Relaxed structures: ThIrAl

In ThIrAl, one Ir atom in 9 (next to 3 Al and 6 Th) was replaced by Fe, Ni or Ru. All runs used one cell of 27 atoms, in which the atoms and the lattice relaxed.

ThIrAl (P31m), relaxed in r2SCAN:
{"group": "P31m", "cell": {"a": 7.186, "c": 4.157}, "sites": [["Al", "3c", 0, 0.2264, 0.4999], ["Ir", "1a", 0, 0, 0], ["Ir", "2b", "1/3", "2/3", 0.5003], ["Th", "3c", 0, 0.5794, 0.9999]]}

ThIrAl (P31m), relaxed in PBEsol:
{"group": "P31m", "cell": {"a": 7.109, "c": 4.141}, "sites": [["Al", "3c", 0, 0.2297, 0.4999], ["Ir", "1a", 0, 0, 0.0001], ["Ir", "2b", "1/3", "2/3", 0.5003], ["Th", "3c", 0, 0.5803, 0.9999]]}

ThIrAl (P31m), relaxed in r2SCAN+rVV10:
{"group": "P31m", "cell": {"a": 7.154, "c": 4.152}, "sites": [["Al", "3c", 0, 0.2268, 0.4999], ["Ir", "1a", 0, 0, 0], ["Ir", "2b", "1/3", "2/3", 0.5003], ["Th", "3c", 0, 0.579, 0.9999]]}

ThIrAl (P31m), relaxed in HISS:
{"group": "P31m", "cell": {"a": 7.181, "c": 4.131}, "sites": [["Al", "3c", 0, 0.2263, 0.4999], ["Ir", "1a", 0, 0, 0], ["Ir", "2b", "1/3", "2/3", 0.5004], ["Th", "3c", 0, 0.5806, 0.9999]]}

ThIrAl (P31m), relaxed in HSE06:
{"group": "P31m", "cell": {"a": 7.179, "c": 4.134}, "sites": [["Al", "3c", 0, 0.2274, 0.4999], ["Ir", "1a", 0, 0, 0], ["Ir", "2b", "1/3", "2/3", 0.5003], ["Th", "3c", 0, 0.5806, 0.9999]]}

Fe substituting for Ir (next to 3 Al and 6 Th) in ThIrAl (P31m), 1 in 9, relaxed in r2SCAN:
{"group": "R3", "cell": {"a": 12.38, "c": 12.472}, "sites": [["Al", "9b", 0.1507, 0.7422, 0.1665], ["Al", "9b", 0.1509, 0.7422, 0.8329], ["Al", "9b", 0.1518, 0.7413, 0.5006], ["Fe", "3a", 0, 0, 0.8336], ["Ir", "3a", 0, 0, 0.1674], ["Ir", "3a", 0, 0, 0.4991], ["Ir", "9b", 0.0002, 0.6675, 0.3333], ["Ir", "9b", 0.0004, 0.3336, 0.5], ["Th", "9b", 0.0511, 0.1897, 0.997], ["Th", "9b", 0.0519, 0.1897, 0.6696], ["Th", "9b", 0.0522, 0.1935, 0.3333]]}

Fe substituting for Ir (next to 3 Al and 6 Th) in ThIrAl (P31m), 1 in 9, relaxed in PBEsol:
{"group": "R3", "cell": {"a": 12.253, "c": 12.411}, "sites": [["Al", "9b", 0.1531, 0.7435, 0.4999], ["Al", "9b", 0.1532, 0.7431, 0.1661], ["Al", "9b", 0.1537, 0.7426, 0.834], ["Fe", "3a", 0, 0, 0.1671], ["Ir", "3a", 0, 0, 0.5004], ["Ir", "3a", 0, 0, 0.8327], ["Ir", "9b", 0.0001, 0.3331, 0.8334], ["Ir", "9b", 0.0002, 0.6673, 0.6667], ["Th", "9b", 0.0518, 0.1901, 0.3301], ["Th", "9b", 0.0525, 0.1898, 0.0033], ["Th", "9b", 0.0528, 0.1938, 0.6666]]}

Fe substituting for Ir (next to 3 Al and 6 Th) in ThIrAl (P31m), 1 in 9, relaxed in r2SCAN+rVV10:
{"group": "R3", "cell": {"a": 12.325, "c": 12.456}, "sites": [["Al", "9b", 0.1511, 0.7424, 0.1665], ["Al", "9b", 0.1513, 0.7423, 0.8329], ["Al", "9b", 0.152, 0.7415, 0.5006], ["Fe", "3a", 0, 0, 0.8337], ["Ir", "3a", 0, 0, 0.1674], ["Ir", "3a", 0, 0, 0.4991], ["Ir", "9b", 0.0002, 0.6674, 0.3333], ["Ir", "9b", 0.0003, 0.3334, 0.5], ["Th", "9b", 0.0509, 0.1896, 0.9969], ["Th", "9b", 0.0517, 0.1895, 0.6697], ["Th", "9b", 0.052, 0.1934, 0.3333]]}

Fe substituting for Ir (next to 3 Al and 6 Th) in ThIrAl (P31m), 1 in 9, relaxed in HISS:
{"group": "R3", "cell": {"a": 12.377, "c": 12.385}, "sites": [["Al", "9b", 0.1507, 0.7421, 0.5007], ["Al", "9b", 0.151, 0.7418, 0.8327], ["Al", "9b", 0.1511, 0.7428, 0.1667], ["Fe", "3a", 0, 0, 0.8334], ["Ir", "3a", 0, 0, 0.167], ["Ir", "3a", 0, 0, 0.4993], ["Ir", "9b", 0, 0.3331, 0.4999], ["Ir", "9b", 0.0002, 0.6675, 0.3334], ["Th", "9b", 0.0523, 0.1904, 0.9966], ["Th", "9b", 0.0527, 0.1935, 0.3333], ["Th", "9b", 0.053, 0.1902, 0.6702]]}

Fe substituting for Ir (next to 3 Al and 6 Th) in ThIrAl (P31m), 1 in 9, relaxed in HSE06:
{"group": "R3", "cell": {"a": 12.372, "c": 12.392}, "sites": [["Al", "9b", 0.1517, 0.7423, 0.5007], ["Al", "9b", 0.1517, 0.7421, 0.8327], ["Al", "9b", 0.1517, 0.743, 0.1666], ["Fe", "3a", 0, 0, 0.8335], ["Ir", "3a", 0, 0, 0.167], ["Ir", "3a", 0, 0, 0.4992], ["Ir", "9b", 0, 0.333, 0.4999], ["Ir", "9b", 0.0002, 0.6675, 0.3334], ["Th", "9b", 0.0522, 0.1902, 0.9965], ["Th", "9b", 0.0529, 0.19, 0.6703], ["Th", "9b", 0.0529, 0.1937, 0.3333]]}

Ni substituting for Ir (next to 3 Al and 6 Th) in ThIrAl (P31m), 1 in 9, relaxed in r2SCAN:
{"group": "R3", "cell": {"a": 12.422, "c": 12.44}, "sites": [["Al", "9b", 0.1509, 0.7424, 0.5001], ["Al", "9b", 0.1511, 0.7426, 0.1663], ["Al", "9b", 0.1515, 0.7431, 0.8335], ["Ir", "3a", 0, 0, 0.499], ["Ir", "3a", 0, 0, 0.8346], ["Ir", "9b", 0.0001, 0.3309, 0.1668], ["Ir", "9b", 0.0006, 0.6669, 0.3334], ["Ni", "3a", 0, 0, 0.1667], ["Th", "9b", 0.0521, 0.1914, 0.332], ["Th", "9b", 0.0523, 0.1933, 0.6668], ["Th", "9b", 0.0526, 0.1917, 0.001]]}

Ni substituting for Ir (next to 3 Al and 6 Th) in ThIrAl (P31m), 1 in 9, relaxed in PBEsol:
{"group": "R3", "cell": {"a": 12.287, "c": 12.398}, "sites": [["Al", "9b", 0.1531, 0.7437, 0.5001], ["Al", "9b", 0.1533, 0.7436, 0.1663], ["Al", "9b", 0.1536, 0.7438, 0.8335], ["Ir", "3a", 0, 0, 0.499], ["Ir", "3a", 0, 0, 0.8345], ["Ir", "9b", 0.0001, 0.3312, 0.1668], ["Ir", "9b", 0.0004, 0.6668, 0.3334], ["Ni", "3a", 0, 0, 0.1667], ["Th", "9b", 0.0527, 0.1917, 0.332], ["Th", "9b", 0.0529, 0.1936, 0.6668], ["Th", "9b", 0.0531, 0.192, 0.001]]}

Ni substituting for Ir (next to 3 Al and 6 Th) in ThIrAl (P31m), 1 in 9, relaxed in r2SCAN+rVV10:
{"group": "R3", "cell": {"a": 12.363, "c": 12.434}, "sites": [["Al", "9b", 0.1512, 0.7427, 0.1668], ["Al", "9b", 0.1514, 0.7427, 0.833], ["Al", "9b", 0.1517, 0.7431, 0.5002], ["Ir", "3a", 0, 0, 0.1658], ["Ir", "3a", 0, 0, 0.5011], ["Ir", "9b", 0.0001, 0.3311, 0.8335], ["Ir", "9b", 0.0006, 0.6669, 0], ["Ni", "3a", 0, 0, 0.8333], ["Th", "9b", 0.0518, 0.1912, 0.9985], ["Th", "9b", 0.052, 0.1932, 0.3335], ["Th", "9b", 0.0523, 0.1915, 0.6678]]}

Ni substituting for Ir (next to 3 Al and 6 Th) in ThIrAl (P31m), 1 in 9, relaxed in HISS:
{"group": "R3", "cell": {"a": 12.441, "c": 12.332}, "sites": [["Al", "9b", 0.1509, 0.7426, 0.1663], ["Al", "9b", 0.151, 0.744, 0.8335], ["Al", "9b", 0.1511, 0.7427, 0.5001], ["Ir", "3a", 0, 0, 0.4987], ["Ir", "3a", 0, 0, 0.8351], ["Ir", "9b", 0.0007, 0.667, 0.3334], ["Ir", "9b", 0.0027, 0.3355, 0.8335], ["Ni", "3a", 0, 0, 0.1667], ["Th", "9b", 0.053, 0.1938, 0.6666], ["Th", "9b", 0.0532, 0.1922, 0.3323], ["Th", "9b", 0.0536, 0.1926, 0.0008]]}

Ni substituting for Ir (next to 3 Al and 6 Th) in ThIrAl (P31m), 1 in 9, relaxed in HSE06:
{"group": "R3", "cell": {"a": 12.429, "c": 12.35}, "sites": [["Al", "9b", 0.1517, 0.743, 0.1668], ["Al", "9b", 0.1518, 0.743, 0.8329], ["Al", "9b", 0.1519, 0.7439, 0.5001], ["Ir", "3a", 0, 0, 0.1654], ["Ir", "3a", 0, 0, 0.5017], ["Ir", "9b", 0.0007, 0.667, 0.0001], ["Ir", "9b", 0.0026, 0.3357, 0.5002], ["Ni", "3a", 0, 0, 0.8333], ["Th", "9b", 0.0531, 0.1938, 0.3334], ["Th", "9b", 0.0532, 0.1922, 0.9988], ["Th", "9b", 0.0536, 0.1926, 0.6675]]}

Ru substituting for Ir (next to 3 Al and 6 Th) in ThIrAl (P31m), 1 in 9, relaxed in r2SCAN:
{"group": "R3", "cell": {"a": 12.418, "c": 12.49}, "sites": [["Al", "9b", 0.1508, 0.7421, 0.5002], ["Al", "9b", 0.1508, 0.7423, 0.8333], ["Al", "9b", 0.1511, 0.7426, 0.1665], ["Ir", "3a", 0, 0, 0.1673], ["Ir", "3a", 0, 0, 0.4994], ["Ir", "9b", 0.0001, 0.6672, 0.3333], ["Ir", "9b", 0.0008, 0.3336, 0.5], ["Ru", "3a", 0, 0, 0.833], ["Th", "9b", 0.0525, 0.1919, 0.9996], ["Th", "9b", 0.0526, 0.1933, 0.3332], ["Th", "9b", 0.0528, 0.1919, 0.6672]]}

Ru substituting for Ir (next to 3 Al and 6 Th) in ThIrAl (P31m), 1 in 9, relaxed in PBEsol:
{"group": "R3", "cell": {"a": 12.289, "c": 12.434}, "sites": [["Al", "9b", 0.1528, 0.7433, 0.5002], ["Al", "9b", 0.1531, 0.7433, 0.8332], ["Al", "9b", 0.1533, 0.7437, 0.1665], ["Ir", "3a", 0, 0, 0.1673], ["Ir", "3a", 0, 0, 0.4995], ["Ir", "9b", 0, 0.3338, 0.1667], ["Ir", "9b", 0.0001, 0.6671, 0.3333], ["Ru", "3a", 0, 0, 0.8332], ["Th", "9b", 0.0531, 0.1922, 0.9994], ["Th", "9b", 0.0532, 0.1936, 0.3332], ["Th", "9b", 0.0534, 0.1921, 0.6674]]}

Ru substituting for Ir (next to 3 Al and 6 Th) in ThIrAl (P31m), 1 in 9, relaxed in r2SCAN+rVV10:
{"group": "R3", "cell": {"a": 12.364, "c": 12.475}, "sites": [["Al", "9b", 0.151, 0.7423, 0.8336], ["Al", "9b", 0.1511, 0.7425, 0.1666], ["Al", "9b", 0.1514, 0.7428, 0.4999], ["Ir", "3a", 0, 0, 0.5007], ["Ir", "3a", 0, 0, 0.8327], ["Ir", "9b", 0.0001, 0.6672, 0.6667], ["Ir", "9b", 0.0008, 0.3336, 0.8333], ["Ru", "3a", 0, 0, 0.1664], ["Th", "9b", 0.0523, 0.1918, 0.3329], ["Th", "9b", 0.0523, 0.1932, 0.6665], ["Th", "9b", 0.0526, 0.1917, 0.0005]]}

Ru substituting for Ir (next to 3 Al and 6 Th) in ThIrAl (P31m), 1 in 9, relaxed in HISS:
{"group": "R3", "cell": {"a": 12.409, "c": 12.41}, "sites": [["Al", "9b", 0.1504, 0.7424, 0.8336], ["Al", "9b", 0.1507, 0.7422, 0.1666], ["Al", "9b", 0.1513, 0.7428, 0.4999], ["Ir", "3a", 0, 0, 0.5007], ["Ir", "3a", 0, 0, 0.8326], ["Ir", "9b", 0.0001, 0.6672, 0.6667], ["Ir", "9b", 0.0014, 0.3339, 0.8333], ["Ru", "3a", 0, 0, 0.166], ["Th", "9b", 0.0532, 0.1938, 0.6665], ["Th", "9b", 0.0533, 0.1922, 0.3331], ["Th", "9b", 0.0538, 0.1922, 0.0005]]}

Ru substituting for Ir (next to 3 Al and 6 Th) in ThIrAl (P31m), 1 in 9, relaxed in HSE06:
{"group": "R3", "cell": {"a": 12.405, "c": 12.419}, "sites": [["Al", "9b", 0.1512, 0.7426, 0.8336], ["Al", "9b", 0.1515, 0.7425, 0.1666], ["Al", "9b", 0.1519, 0.7431, 0.4999], ["Ir", "3a", 0, 0, 0.5007], ["Ir", "3a", 0, 0, 0.8327], ["Ir", "9b", 0.0001, 0.6671, 0.6667], ["Ir", "9b", 0.0009, 0.3336, 0.8333], ["Ru", "3a", 0, 0, 0.1661], ["Th", "9b", 0.0534, 0.1938, 0.6665], ["Th", "9b", 0.0534, 0.1922, 0.333], ["Th", "9b", 0.0537, 0.1922, 0.0006]]}
